Crystal record: Co2Pt2TiGe (P-6m2)

Co2Pt2TiGe was modelled from Co2Ni2SiGe (P-6m2; itself made from Co2Ge by substitution) by replacing Ni by Pt, then replacing Si by Ti.

PBEsol: plane-wave DFT (VASP), gave the structure
MACE-MPA-0: machine-learned potential, relaxed for itself

Computing times, on virtual CPUs of a shared Intel Xeon (Granite Rapids) server
Method | k-points | One run
PBEsol (VASP) | 10×10×7 | 4.7 min on 2 CPUs
MACE-MPA-0 | n/a | under 1 s on 1 CPU
One run is the wall time to compute the 6-atom cell from scratch, at fixed geometry with those k-points, plus any analysis of its bands, orbitals and charges, which differs between methods.

A machine-learned potential finds that this structure, once disturbed, distorts and gains at least 80 meV per atom. The density of states is a broadened average over interpolated bands, and can be 20% or more from the value at the Fermi level itself. The spins were started parallel, and another order may lie lower.

The crystal is hexagonal, P-6m2 (No. 187), with a = 4.254 Å, c = 5.237 Å. Its sites are Ti 1a (0, 0, 0); Co 2i (2/3, 1/3, 0.244); Pt 1c (1/3, 2/3, 0), 1b (0, 0, 1/2); Ge 1d (1/3, 2/3, 1/2).

Property | Method and value
Formation energy (eV/atom) | PBEsol gives −0.294, MACE-MPA-0 gives −0.312
Spin moment per atom (μB) | PBEsol gives 0.30
Volume per atom (Å³) | PBEsol gives 13.68, MACE-MPA-0 gives 14.18
Density of states at E_F (states/eV per atom) | PBEsol gives 0.80

It has no band gap in PBEsol.

At 0 K, MACE-MPA-0 finds it unstable against strain.